Ge3Nb3N4O6 (Amm2)

This crystal was modelled from Zr3Ti3N4O6 (Amm2; itself made from Ti3N2O3 by substitution) by replacing Ti by Nb, then replacing Zr by Ge.

Method
The geometry is from r2SCAN (VASP, 520 eV cutoff) under symmetry constraints. Values from the machine-learned potential SevenNet-0 follow a separate relaxation.

Computing times, on virtual CPUs of a shared Intel Xeon server
Method | k-points | One run
r2SCAN (VASP) | 3×8×8 | not given
r2SCAN (GPAW) | 3×8×8 | 13 min on 8 CPUs
SevenNet-0 | n/a | under 1 s on 1 CPU
PBEsol+DMFT (w2dynamics) | 10×10×4 | not given
One run is the wall time to compute the 16-atom cell from scratch, at fixed geometry with those k-points, plus any analysis of its bands, orbitals and charges, which differs between methods. DMFT's k-points and times are for primitive cells, which can have fewer atoms, and one run covers its bands and all the iterations of its loop.

The density of states is a broadened average over interpolated bands, and can be 20% or more from the value at the Fermi level itself.

Structure
The crystal is orthorhombic (Amm2). Its primitive cell in fractional coordinates:
a, b, c = 9.779, 5.245, 5.245 Å; α, β, γ = 44.12°, 90°, 90°
N 0.3037 0.3055 0.3055
N 0.6963 0.3055 0.3055
N 0.1625 0.6925 0.6925
N 0.8375 0.6925 0.6925
O 0 0.2595 0.2595
O 0.6435 0.0501 0.0501
O 0.3565 0.0501 0.0501
O 0.8707 0.956 0.956
O 0.5 0.7097 0.7097
O 0.1293 0.956 0.956
Nb 0.5 0.2099 0.2099
Nb 0.6782 0.8557 0.8557
Nb 0.3218 0.8557 0.8557
Ge 0.8248 0.1448 0.1448
Ge 0.1752 0.1448 0.1448
Ge 0 0.8116 0.8116

Properties
Property | Method and value
Formation energy (eV/atom) | r2SCAN gives −1.420, SevenNet-0 gives −1.226
Volume per atom (Å³) | r2SCAN gives 11.70, SevenNet-0 gives 12.18
Bulk modulus (GPa) | SevenNet-0 gives 132
Density of states within 0.4 eV of E_F (states/eV per atom) | r2SCAN gives 0.20

It has no band gap in r2SCAN, and the states at the Fermi level are mainly Nb d. Dynamical mean-field theory (PBEsol+DMFT in w2dynamics; U = 3.1 eV and J = 0.48 eV on Nb d; a static U of 6 eV on N p and 8 eV on O p) describes the paramagnet at 600 K. Such results depend on U and J, and some true Mott insulators stay metals. The paramagnet is a Fermi liquid. It has a mass enhancement of 1.1 and no large unscreened d moment.

Stability
At 0 K, SevenNet-0 finds no imaginary vibration in a supercell of 64 atoms.